Crystal record: Sr2MnTi2O7 (P-421m)

The starting structure is that of Sr2CoGe2O7 (P-421m), with Co replaced by Mn, and Ge replaced by Ti.

Method
VASP relaxed the atoms and the lattice in PBE+U, with PBE PAW potentials (O, Ti_pv, Mn_pv, Sr_sv), a 520 eV cutoff, Gaussian smearing of 0.05 eV, U = 3.9 eV on Mn d and 3×3×4 k-points along the computed cell's own vectors. r2SCAN was run once at that geometry, with no U, from the same starting spins. The spins are collinear and spin–orbit coupling is left out, so no moment has an orbital part. An atom's moment is the part within a sphere round it, so the atoms' moments needn't add up to the cell's. In a test, such moments on V to Ni lay typically 0.2 to 0.4 μB from measured ordered moments. In a test, a search of spin orders like the one below ended with antiparallel spins for three in four known antiferromagnets, and with parallel ones for seven in eight ferromagnets.

Computing times, on virtual CPUs of a shared server
Method | k-points | Work | Runs | Total CPU time
PBE+U (VASP) | 3×3×4 | 1 cell of 24 atoms, relaxed | 4 | 1.7 h
r2SCAN (VASP) | 3×3×4 | 1 cell of 24 atoms, fixed geometry | 1 | 48 min
A total includes any relaxation, mostly from another method's geometry, and further runs for band edges, spin states, other properties or references, whose cells and meshes can differ.

A machine-learned potential finds that the relaxed structure, once disturbed, distorts and gains about 5 meV per atom or more. The PBE+U formation energy is against the pure elements, each relaxed by the same method but with no U on Mn. It includes the fitted corrections of Wang et al. (2021) that the Materials Project uses: −0.687 eV for each O and −1.668 eV for each Mn. In a test on known compounds, such values lay typically 0.05 eV per atom from measured enthalpies, and over 0.18 in one case of ten. It doesn't show whether the crystal is stable against other compounds.

Structure
The crystal is tetragonal (P-421m). Its 24-atom cell in JSON:
{"lattice_angstrom": [[8.5017, 0.0, 0.0], [0.0, 8.5017, 0.0], [0.0, 0.0, 5.4628]], "species": ["O", "O", "O", "O", "O", "O", "O", "O", "O", "O", "O", "O", "O", "O", "Ti", "Ti", "Ti", "Ti", "Mn", "Mn", "Sr", "Sr", "Sr", "Sr"], "fractional": [[0.5, 0.0, 0.6975], [0.0, 0.5, 0.3025], [0.1447, 0.3553, 0.7711], [0.6447, 0.1447, 0.2289], [0.8553, 0.6447, 0.7711], [0.3553, 0.8553, 0.2289], [0.5933, 0.3262, 0.712], [0.0933, 0.1738, 0.288], [0.4067, 0.6738, 0.712], [0.9067, 0.8262, 0.288], [0.6738, 0.5933, 0.288], [0.1738, 0.9067, 0.712], [0.3262, 0.4067, 0.288], [0.8262, 0.0933, 0.712], [0.1434, 0.3566, 0.4409], [0.6434, 0.1434, 0.5591], [0.8566, 0.6434, 0.4409], [0.3566, 0.8566, 0.5591], [0.0, 0.0, 0.5], [0.5, 0.5, 0.5], [0.6655, 0.8345, 0.0077], [0.1655, 0.6655, 0.9923], [0.3345, 0.1655, 0.0077], [0.8345, 0.3345, 0.9923]]}

Spin moments in μB, in the same order of atoms:
PBE+U: 0.00 0.00 0.00 0.00 0.00 0.00 −0.01 0.01 −0.01 0.01 −0.01 0.01 −0.01 0.01 0.00 0.00 0.00 0.00 4.54 −4.54 0.00 0.00 0.00 0.00
r2SCAN: 0.00 0.00 0.00 0.00 0.00 0.00 −0.03 0.03 −0.03 0.03 −0.03 0.03 −0.03 0.03 0.00 0.00 0.00 0.00 4.43 −4.43 0.00 0.00 0.00 0.00

Results
Net spin moment of the 24-atom cell: PBE+U gives 0.00 μB, r2SCAN gives 0.00 μB
Formation energy: PBE+U gives −3.246 eV/atom
Volume: PBE+U gives 16.45 Å³ per atom

In PBE+U the state given has antiparallel spins that cancel, and a gap at the computed k-points. Its spins started with sizes of 5 μB on Mn. The crystal was first relaxed from a start with parallel spins, and one other pattern of signs was then tried at that geometry. That lay 1 meV per atom of Mn below the first state, so it was relaxed in its turn and is the one given. The first had parallel spins, with a net moment of 10.00 μB for this cell. So small a difference leaves the true order open. The relaxation kept the symmetry of the atoms and their starting spins. Any distortions of under 0.02 Å were then averaged out.